Relaxed structures: Mg3GeO4

Biaxial strain was applied to Mg3GeO4 in the (010) plane. Positive strain is tensile. Indices refer to the conventional cell of the ordered crystal (Cm). The atoms and the rest of the lattice relaxed, so that the only stress is the imposed one.

Mg3GeO4 (Cm), -3% biaxial strain in the (010) plane, relaxed in rev-vdW-DF2 (VASP):
{"group": "Cm", "cell": {"a": 4.155, "b": 4.29, "c": 9.504, "beta": 101.16}, "sites": [["Ge", "2a", 0.3758, 0.5, 0.0045], ["Mg", "2a", 0.049, 0, 0.4819], ["Mg", "2a", 0.1465, 0.5, 0.7058], ["Mg", "2a", 0.4523, 0, 0.2586], ["O", "2a", 0.0454, 0.5, 0.4739], ["O", "2a", 0.1448, 0, 0.6987], ["O", "2a", 0.3426, 0, 0.0489], ["O", "2a", 0.4436, 0.5, 0.2446]]}

Mg3GeO4 (Cm), -1.5% biaxial strain in the (010) plane, relaxed in rev-vdW-DF2 (VASP):
{"group": "Cm", "cell": {"a": 4.22, "b": 4.253, "c": 9.651, "beta": 101.16}, "sites": [["Ge", "2a", 0.3803, 0.5, 0.0066], ["Mg", "2a", 0.0487, 0, 0.4809], ["Mg", "2a", 0.146, 0.5, 0.7032], ["Mg", "2a", 0.4526, 0, 0.2593], ["O", "2a", 0.0453, 0.5, 0.4733], ["O", "2a", 0.1442, 0, 0.6961], ["O", "2a", 0.3394, 0, 0.0515], ["O", "2a", 0.4435, 0.5, 0.2461]]}

Mg3GeO4 (Cm), +1.5% biaxial strain in the (010) plane, relaxed in rev-vdW-DF2 (VASP):
{"group": "Cm", "cell": {"a": 4.348, "b": 4.192, "c": 9.945, "beta": 101.16}, "sites": [["Ge", "2a", 0.3883, 0.5, 0.0117], ["Mg", "2a", 0.0481, 0, 0.4783], ["Mg", "2a", 0.1442, 0.5, 0.6956], ["Mg", "2a", 0.454, 0, 0.2615], ["O", "2a", 0.0451, 0.5, 0.472], ["O", "2a", 0.1426, 0, 0.6899], ["O", "2a", 0.3336, 0, 0.0577], ["O", "2a", 0.444, 0.5, 0.2502]]}

Mg3GeO4 (Cm), +3% biaxial strain in the (010) plane, relaxed in rev-vdW-DF2 (VASP):
{"group": "Cm", "cell": {"a": 4.412, "b": 4.169, "c": 10.092, "beta": 101.16}, "sites": [["Ge", "2a", 0.3927, 0.5, 0.0156], ["Mg", "2a", 0.0476, 0, 0.4765], ["Mg", "2a", 0.1423, 0.5, 0.6905], ["Mg", "2a", 0.4555, 0, 0.2629], ["O", "2a", 0.0448, 0.5, 0.4711], ["O", "2a", 0.141, 0, 0.6858], ["O", "2a", 0.3316, 0, 0.0618], ["O", "2a", 0.4445, 0.5, 0.2528]]}

Mg3GeO4 (Cm), +3% biaxial strain in the (010) plane, other dimensions held, relaxed in rev-vdW-DF2 (VASP):
{"group": "Cm", "cell": {"a": 4.412, "b": 4.22, "c": 10.092, "beta": 101.16}, "sites": [["Ge", "2a", 0.3926, 0.5, 0.0183], ["Mg", "2a", 0.0476, 0, 0.476], ["Mg", "2a", 0.1421, 0.5, 0.6893], ["Mg", "2a", 0.4561, 0, 0.263], ["O", "2a", 0.0448, 0.5, 0.4705], ["O", "2a", 0.1407, 0, 0.6846], ["O", "2a", 0.3316, 0, 0.0625], ["O", "2a", 0.4446, 0.5, 0.2528]]}
